Tetragonal Ba2P2O5 from first principles

Ba2P2O5 was built from Ba2V2O5 (P4/mmm) by replacing V by P.

How was it computed?
The geometry is from r2SCAN (our DFT code, 500 eV cutoff) under symmetry constraints. Values from PBEsol (our DFT code) and the machine-learned potential PET-OMat-S follow a separate relaxation.

Computing times, on virtual CPUs of a shared AMD EPYC server
Method | k-points | One run
r2SCAN (our DFT code) | 8×8×4 | 34 s on 1 CPU
r2SCAN (GPAW) | 8×8×4 | not given
PBEsol (our DFT code) | 8×8×4 | 29 s on 1 CPU
SCAN (VASP) | 8×8×4 | not given
r2SCAN-L (VASP) | 8×8×4 | not given
HSE06 (our DFT code) | 8×8×4 | 35 s on 4 CPUs
HISS (our DFT code) | 4×4×2 | 37 s on 1 CPU
PET-OMat-S | n/a | under 1 s on 1 CPU
One run is the wall time to compute the 9-atom cell from scratch, at fixed geometry with those k-points, plus any analysis of its bands, orbitals and charges, which differs between methods.

A machine-learned potential finds that this structure, once disturbed, distorts and gains at least 606 meV per atom. The formation energy's elemental references include orthorhombic P.

What does the calculation predict?
Formation energy (eV/atom): r2SCAN gives −1.929, PBEsol gives −1.939
Volume per atom (Å³): r2SCAN gives 13.83, PBEsol gives 13.47, PET-OMat-S gives 14.34
Highest TO phonon at Γ (cm⁻¹): PBEsol gives 514, PET-OMat-S gives 508

It has no band gap in r2SCAN. It has none in HSE06 either.

What is known of its stability?
At 0 K, PBEsol finds it unstable, with imaginary vibration at the zone centre (down to 651i cm⁻¹).

Where are the atoms?
The crystal is tetragonal (P4/mmm). Its primitive cell in extended XYZ format, in Å:
9
Lattice="4.0522 0 0 0 4.0522 0 0 0 7.5799" pbc="T T T"
O 2.026 2.026 0
O 0 2.026 1.842
O 0 2.026 5.738
O 2.026 0 1.842
O 2.026 0 5.738
P 2.026 2.026 1.762
P 2.026 2.026 5.818
Ba 0 0 0
Ba 0 0 3.79

P has 5 O at 1.76 to 2.03 Å.